Computed properties of Ru4Ir4Co (I4/mmm)

The starting structure is a calculated one from the Alexandria database (agm006048447).

We optimised the atoms and lattice with plane-wave PBEsol in our DFT code, keeping the symmetry. We then ran the hybrid HSE06 (our DFT code) on the result. For comparison we relaxed it with the machine-learned potential PET-OMat-S.

Computing times, on virtual CPUs of a shared AMD EPYC server
Method | k-points | One run
PBEsol (our DFT code) | 9×9×9 | 45 s on 1 CPU
r2SCAN (VASP) | 9×9×9 | not given
HSE06 (our DFT code) | 9×9×9 | 41 s on 16 CPUs
PET-OMat-S | n/a | under 1 s on 1 CPU
One run is the wall time to compute the 9-atom cell from scratch, at fixed geometry with those k-points, plus any analysis of its bands, orbitals and charges, which differs between methods.

The properties listed below are for a state with no moment on Co. HSE06 tends to make a metal's bands too wide and its moments too large, so a GGA is often nearer to measurement. The density of states is a broadened average over interpolated bands, and can be 20% or more from the value at the Fermi level itself.

The crystal is tetragonal, I4/mmm (No. 139), with a = 7.996 Å, c = 3.751 Å. Its sites are Co 2a (0, 0, 0); Ru 8i (0, 0.336, 0); Ir 8h (0.334, 0.334, 0).

Property | Method and value
Formation energy (eV/atom) | PBEsol gives 0.004, PET-OMat-S gives 0.010
Volume per atom (Å³) | PBEsol gives 13.32, PET-OMat-S gives 13.78
Bulk modulus (GPa) | PBEsol gives 356, PET-OMat-S gives 297
Density of states at E_F (states/eV per atom) | PBEsol gives 0.91, HSE06 gives 0.72
Shear modulus (GPa) | PBEsol gives 230, PET-OMat-S gives 199
Debye temperature from elasticity (K) | PBEsol gives 511, PET-OMat-S gives 477
Highest phonon at Γ (cm⁻¹) | PBEsol gives 246, PET-OMat-S gives 231

It has no band gap in PBEsol, and the states at the Fermi level are mainly Ru d and Ir d. It has none in HSE06 either.

At 0 K, PBEsol finds no imaginary vibration at the zone centre.